Relaxed structures: TiCoAl5

One point defect at a time was put into TiCoAl5: Co-on-Al antisite (11-fold site); Ti vacancy. The perfect cell has 28 atoms. Its lattice was held, and the atoms relaxed.

A neutral Co-on-Al antisite (11-fold site) in TiCoAl5 (P4/mmm), 28-atom cell, relaxed in r2SCAN:
28
Lattice="0 8.0591 0 -8.0591 0 0 -4.0295 -4.0295 6.4912" pbc="T T T"
Al -6.127 2.015 0.045
Al -1.932 2.015 0.045
Ti -8.059 4.096 0.014
Ti -4.03 4.071 0.019
Al -6.031 6.044 0.013
Al -2.028 6.044 0.013
Ti -8.059 7.992 0.014
Ti -4.03 8.018 0.019
Co -8.059 2.015 1.559
Al -4.03 2.015 1.918
Al -6.132 0.157 1.984
Al -1.927 0.157 1.984
Al -6.132 3.872 1.984
Al -1.927 3.872 1.984
Al -8.059 6.044 1.993
Al -4.03 6.044 1.958
Co -4.03 0.008 3.228
Co -4.03 4.022 3.228
Co -8.059 -0.071 3.329
Co -8.059 4.1 3.329
Al -8.059 2.015 4.24
Al -4.03 2.015 4.535
Al -8.059 -2.015 4.629
Al -4.03 -2.015 4.559
Al -10.084 -0.029 4.572
Al -6.034 -0.029 4.572
Al -10.084 4.059 4.572
Al -6.034 4.059 4.572

A neutral Co-on-Al antisite (11-fold site) in TiCoAl5 (P4/mmm), 28-atom cell, relaxed in PBEsol:
28
Lattice="0 8.0407 0 -8.0407 0 0 -4.0203 -4.0203 6.4875" pbc="T T T"
Al -6.118 2.01 0.042
Al -1.923 2.01 0.042
Ti -8.041 4.086 0.015
Ti -4.02 4.059 0.02
Al -6.017 6.03 0.015
Al -2.024 6.03 0.015
Ti -8.041 7.975 0.015
Ti -4.02 8.002 0.02
Co -8.041 2.01 1.565
Al -4.02 2.01 1.909
Al -6.121 0.164 1.981
Al -1.92 0.164 1.981
Al -6.121 3.856 1.981
Al -1.92 3.856 1.981
Al -8.041 6.03 1.987
Al -4.02 6.03 1.951
Co -4.02 0.008 3.223
Co -4.02 4.012 3.223
Co -8.041 -0.073 3.328
Co -8.041 4.094 3.328
Al -8.041 2.01 4.235
Al -4.02 2.01 4.533
Al -8.041 -2.01 4.633
Al -4.02 -2.01 4.554
Al -10.063 -0.029 4.574
Al -6.019 -0.029 4.574
Al -10.063 4.049 4.574
Al -6.019 4.049 4.574

A neutral Ti vacancy in TiCoAl5 (P4/mmm), 28-atom cell, relaxed in r2SCAN:
{"group": "I4/mmm", "cell": {"a": 8.059, "c": 12.982}, "sites": [["Al", "8h", 0.2492, 0.2492, 0], ["Al", "16n", 0, 0.247, 0.1482], ["Al", "16n", 0, 0.2522, 0.3501], ["Co", "4d", 0, 0.5, 0.25], ["Co", "4e", 0, 0, 0.2529], ["Ti", "2b", 0, 0, 0.5], ["Ti", "4c", 0, 0.5, 0]]}

A neutral Ti vacancy in TiCoAl5 (P4/mmm), 28-atom cell, relaxed in PBEsol:
{"group": "I4/mmm", "cell": {"a": 8.041, "c": 12.975}, "sites": [["Al", "8h", 0.2491, 0.2491, 0], ["Al", "16n", 0, 0.247, 0.148], ["Al", "16n", 0, 0.2521, 0.3505], ["Co", "4d", 0, 0.5, 0.25], ["Co", "4e", 0, 0, 0.2532], ["Ti", "2b", 0, 0, 0.5], ["Ti", "4c", 0, 0.5, 0]]}
